Relaxed structures: BaSiF6

A uniaxial stress strained BaSiF6 along [0001]. Positive strain is tensile. The atoms and the rest of the lattice relaxed, so that the only stress is the imposed one.

BaSiF6 (R-3m), relaxed in LDA (GPAW):
{"group": "R-3m", "cell": {"a": 7.066, "c": 6.846}, "sites": [["Ba", "3a", 0, 0, 0], ["F", "18h", 0.1093, 0.5547, 0.3132], ["Si", "3b", 0, 0, 0.5]]}

BaSiF6 (R-3m), relaxed in MS0 (VASP):
{"group": "R-3m", "cell": {"a": 7.209, "c": 7.026}, "sites": [["Ba", "3a", 0, 0, 0], ["F", "18h", 0.1101, 0.2201, 0.6429], ["Si", "3b", 0, 0, 0.5]]}

BaSiF6 (R-3m), relaxed in HISS (our DFT code):
{"group": "R-3m", "cell": {"a": 7.215, "c": 6.993}, "sites": [["Ba", "3a", 0, 0, 0], ["F", "18h", 0.109, 0.218, 0.642], ["Si", "3b", 0, 0, 0.5]]}

BaSiF6 (R-3m), +1% uniaxial strain along [0001], relaxed in HSE06 (our DFT code):
{"group": "R-3m", "cell": {"a": 7.238, "c": 7.086}, "sites": [["Ba", "3a", 0, 0, 0], ["F", "18h", 0.1091, 0.2181, 0.6409], ["Si", "3b", 0, 0, 0.5]]}

BaSiF6 (R-3m), +1% uniaxial strain along [0001], relaxed in PBEsol (our DFT code):
{"group": "R-3m", "cell": {"a": 7.183, "c": 7.002}, "sites": [["Ba", "3a", 0, 0, 0], ["F", "18h", 0.1104, 0.2208, 0.6438], ["Si", "3b", 0, 0, 0.5]]}

BaSiF6 (R-3m), +1% uniaxial strain along [0001], relaxed in r2SCAN (our DFT code):
{"group": "R-3m", "cell": {"a": 7.185, "c": 7.05}, "sites": [["Ba", "3a", 0, 0, 0], ["F", "18h", 0.11, 0.2201, 0.6418], ["Si", "3b", 0, 0, 0.5]]}

BaSiF6 (R-3m), +1% uniaxial strain along [0001], relaxed in r2SCAN+SOC (our DFT code):
{"group": "R-3m", "cell": {"a": 7.184, "c": 7.05}, "sites": [["Ba", "3a", 0, 0, 0], ["F", "18h", 0.11, 0.2201, 0.6418], ["Si", "3b", 0, 0, 0.5]]}

BaSiF6 (R-3m), +1% uniaxial strain along [0001], relaxed in MS0 (VASP):
{"group": "R-3m", "cell": {"a": 7.194, "c": 7.096}, "sites": [["Ba", "3a", 0, 0, 0], ["F", "18h", 0.1103, 0.2205, 0.6417], ["Si", "3b", 0, 0, 0.5]]}

BaSiF6 (R-3m), +1% uniaxial strain along [0001], relaxed in HISS (our DFT code):
{"group": "R-3m", "cell": {"a": 7.199, "c": 7.063}, "sites": [["Ba", "3a", 0, 0, 0], ["F", "18h", 0.1092, 0.2184, 0.6408], ["Si", "3b", 0, 0, 0.5]]}

BaSiF6 (R-3m), +1% uniaxial strain along [0001], relaxed in LDA (SIESTA):
{"group": "R-3m", "cell": {"a": 7.021, "c": 6.868}, "sites": [["Ba", "3a", 0, 0, 0], ["F", "18h", 0.1084, 0.5542, 0.3125], ["Si", "3b", 0, 0, 0.5]]}

BaSiF6 (R-3m), +2% uniaxial strain along [0001], relaxed in HSE06 (our DFT code):
{"group": "R-3m", "cell": {"a": 7.221, "c": 7.156}, "sites": [["Ba", "3a", 0, 0, 0], ["F", "18h", 0.1093, 0.2186, 0.6397], ["Si", "3b", 0, 0, 0.5]]}

BaSiF6 (R-3m), +2% uniaxial strain along [0001], relaxed in PBEsol (our DFT code):
{"group": "R-3m", "cell": {"a": 7.167, "c": 7.071}, "sites": [["Ba", "3a", 0, 0, 0], ["F", "18h", 0.1106, 0.2213, 0.6425], ["Si", "3b", 0, 0, 0.5]]}

BaSiF6 (R-3m), +2% uniaxial strain along [0001], relaxed in r2SCAN (our DFT code):
{"group": "R-3m", "cell": {"a": 7.171, "c": 7.12}, "sites": [["Ba", "3a", 0, 0, 0], ["F", "18h", 0.1102, 0.2204, 0.6406], ["Si", "3b", 0, 0, 0.5]]}

BaSiF6 (R-3m), +2% uniaxial strain along [0001], relaxed in r2SCAN+SOC (our DFT code):
{"group": "R-3m", "cell": {"a": 7.17, "c": 7.12}, "sites": [["Ba", "3a", 0, 0, 0], ["F", "18h", 0.1102, 0.2204, 0.6406], ["Si", "3b", 0, 0, 0.5]]}

BaSiF6 (R-3m), +2% uniaxial strain along [0001], relaxed in MS0 (VASP):
{"group": "R-3m", "cell": {"a": 7.18, "c": 7.167}, "sites": [["Ba", "3a", 0, 0, 0], ["F", "18h", 0.1104, 0.2209, 0.6405], ["Si", "3b", 0, 0, 0.5]]}

BaSiF6 (R-3m), +2% uniaxial strain along [0001], relaxed in HISS (our DFT code):
{"group": "R-3m", "cell": {"a": 7.184, "c": 7.133}, "sites": [["Ba", "3a", 0, 0, 0], ["F", "18h", 0.1094, 0.2188, 0.6396], ["Si", "3b", 0, 0, 0.5]]}

BaSiF6 (R-3m), +2% uniaxial strain along [0001], relaxed in LDA (SIESTA):
{"group": "R-3m", "cell": {"a": 7.01, "c": 6.936}, "sites": [["Ba", "3a", 0, 0, 0], ["F", "18h", 0.1082, 0.5541, 0.3114], ["Si", "3b", 0, 0, 0.5]]}

BaSiF6 (R-3m), +3% uniaxial strain along [0001], relaxed in HSE06 (our DFT code):
{"group": "R-3m", "cell": {"a": 7.205, "c": 7.226}, "sites": [["Ba", "3a", 0, 0, 0], ["F", "18h", 0.1095, 0.219, 0.6384], ["Si", "3b", 0, 0, 0.5]]}

BaSiF6 (R-3m), +3% uniaxial strain along [0001], relaxed in PBEsol (our DFT code):
{"group": "R-3m", "cell": {"a": 7.153, "c": 7.14}, "sites": [["Ba", "3a", 0, 0, 0], ["F", "18h", 0.1108, 0.2217, 0.6413], ["Si", "3b", 0, 0, 0.5]]}

BaSiF6 (R-3m), +3% uniaxial strain along [0001], relaxed in r2SCAN (our DFT code):
{"group": "R-3m", "cell": {"a": 7.158, "c": 7.19}, "sites": [["Ba", "3a", 0, 0, 0], ["F", "18h", 0.1104, 0.2207, 0.6394], ["Si", "3b", 0, 0, 0.5]]}

BaSiF6 (R-3m), +3% uniaxial strain along [0001], relaxed in LDA (GPAW):
{"group": "R-3m", "cell": {"a": 7.029, "c": 7.05}, "sites": [["Ba", "3a", 0, 0, 0], ["F", "18h", 0.1086, 0.5543, 0.3098], ["Si", "3b", 0, 0, 0.5]]}

BaSiF6 (R-3m), +3% uniaxial strain along [0001], relaxed in r2SCAN+SOC (our DFT code):
{"group": "R-3m", "cell": {"a": 7.157, "c": 7.19}, "sites": [["Ba", "3a", 0, 0, 0], ["F", "18h", 0.1104, 0.2207, 0.6394], ["Si", "3b", 0, 0, 0.5]]}

BaSiF6 (R-3m), +3% uniaxial strain along [0001], relaxed in MS0 (VASP):
{"group": "R-3m", "cell": {"a": 7.166, "c": 7.237}, "sites": [["Ba", "3a", 0, 0, 0], ["F", "18h", 0.1106, 0.2213, 0.6393], ["Si", "3b", 0, 0, 0.5]]}

BaSiF6 (R-3m), +3% uniaxial strain along [0001], relaxed in HISS (our DFT code):
{"group": "R-3m", "cell": {"a": 7.169, "c": 7.203}, "sites": [["Ba", "3a", 0, 0, 0], ["F", "18h", 0.1096, 0.2192, 0.6383], ["Si", "3b", 0, 0, 0.5]]}

BaSiF6 (R-3m), +3% uniaxial strain along [0001], other dimensions held, relaxed in HSE06 (our DFT code):
{"group": "R-3m", "cell": {"a": 7.256, "c": 7.226}, "sites": [["Ba", "3a", 0, 0, 0], ["F", "18h", 0.1089, 0.2178, 0.6385], ["Si", "3b", 0, 0, 0.5]]}

BaSiF6 (R-3m), +3% uniaxial strain along [0001], other dimensions held, relaxed in PBEsol (our DFT code):
{"group": "R-3m", "cell": {"a": 7.199, "c": 7.14}, "sites": [["Ba", "3a", 0, 0, 0], ["F", "18h", 0.1103, 0.2205, 0.6414], ["Si", "3b", 0, 0, 0.5]]}

BaSiF6 (R-3m), +3% uniaxial strain along [0001], other dimensions held, relaxed in r2SCAN (our DFT code):
{"group": "R-3m", "cell": {"a": 7.199, "c": 7.19}, "sites": [["Ba", "3a", 0, 0, 0], ["F", "18h", 0.1099, 0.2198, 0.6395], ["Si", "3b", 0, 0, 0.5]]}

BaSiF6 (R-3m), +3% uniaxial strain along [0001], other dimensions held, relaxed in r2SCAN+SOC (our DFT code):
{"group": "R-3m", "cell": {"a": 7.198, "c": 7.19}, "sites": [["Ba", "3a", 0, 0, 0], ["F", "18h", 0.1099, 0.2198, 0.6394], ["Si", "3b", 0, 0, 0.5]]}

BaSiF6 (R-3m), +3% uniaxial strain along [0001], other dimensions held, relaxed in MS0 (VASP):
{"group": "R-3m", "cell": {"a": 7.209, "c": 7.237}, "sites": [["Ba", "3a", 0, 0, 0], ["F", "18h", 0.1101, 0.2202, 0.6393], ["Si", "3b", 0, 0, 0.5]]}

BaSiF6 (R-3m), +3% uniaxial strain along [0001], other dimensions held, relaxed in HISS (our DFT code):
{"group": "R-3m", "cell": {"a": 7.215, "c": 7.203}, "sites": [["Ba", "3a", 0, 0, 0], ["F", "18h", 0.109, 0.2181, 0.6384], ["Si", "3b", 0, 0, 0.5]]}

BaSiF6 (R-3m), +3% uniaxial strain along [0001], other dimensions held, relaxed in LDA (SIESTA):
{"group": "R-3m", "cell": {"a": 7.033, "c": 7.004}, "sites": [["Ba", "3a", 0, 0, 0], ["F", "18h", 0.1087, 0.5543, 0.3102], ["Si", "3b", 0, 0, 0.5]]}
